Crystal record: TbNiSn3 (Pm-3m)

The starting structure is that of DyRuGa3 (Pm-3m), with Dy replaced by Tb, Ru replaced by Ni, and Ga replaced by Sn.

VASP relaxed the atoms and the lattice in PBE, with PBE PAW potentials (Ni_pv, Sn_d, Tb_3), a 520 eV cutoff, Gaussian smearing of 0.1 eV and 4×4×4 k-points along the computed cell's own vectors. The spins are collinear and spin–orbit coupling is left out, so no moment has an orbital part. An atom's moment is the part within a sphere round it, so the atoms' moments needn't add up to the cell's.

Computing times, on virtual CPUs of a shared server
Method | k-points | Work | Runs | Total CPU time
PBE (VASP) | 4×4×4 | 1 cell of 15 atoms, relaxed | 3 | 63 min
A total includes any relaxation, mostly from another method's geometry, and further runs for band edges, spin states, other properties or references, whose cells and meshes can differ.

A machine-learned potential finds that the relaxed structure, once disturbed, distorts and gains about 89 meV per atom or more. The 4f electrons of Tb are frozen in the core, as in Tb³⁺, so no computed moment includes theirs. By Hund's rules the free ion has 9 μB, from spin and orbit together, and a crystal's field can lower that. The PBE formation energy is against the pure elements, each relaxed by the same method, and has no fitted corrections. In a test on known compounds, such values lay typically 0.05 eV per atom from measured enthalpies, and over 0.18 in one case of ten. It doesn't show whether the crystal is stable against other compounds.

The crystal is cubic, Pm-3m (No. 221), with a = 6.973 Å. These and the sites are of the conventional cell, and the computed one has 15 atoms.

Element | Site | Position | Spin moment in PBE, without the 4f electrons of Tb (μB)
Ni | 3d | 0, 0, 1/2 | 0.00
Sn | 1b | 1/2, 1/2, 1/2 | 0.00
Sn | 8g | 0.2200, 0.2200, 0.2200 | 0.00
Tb | 3c | 0, 1/2, 1/2 | 0.00

Property | Method and value
Net spin moment of the 15-atom cell, without the 4f electrons of Tb | PBE gives 0.00 μB
Formation energy | PBE gives −0.233 eV/atom
Volume | PBE gives 22.60 Å³ per atom

In PBE the state given has no atom with a moment of 0.1 μB or more, and no gap or one of under 0.1 eV. Its spins started with sizes of 1.5 μB on Ni. The crystal was first relaxed from a start with parallel spins, and one other pattern of signs was then tried at that geometry. That ended with much the same moments as the first. An order that wasn't tried may lie lower. The relaxation kept the symmetry of the atoms and their starting spins. Any distortions of under 0.02 Å were then averaged out.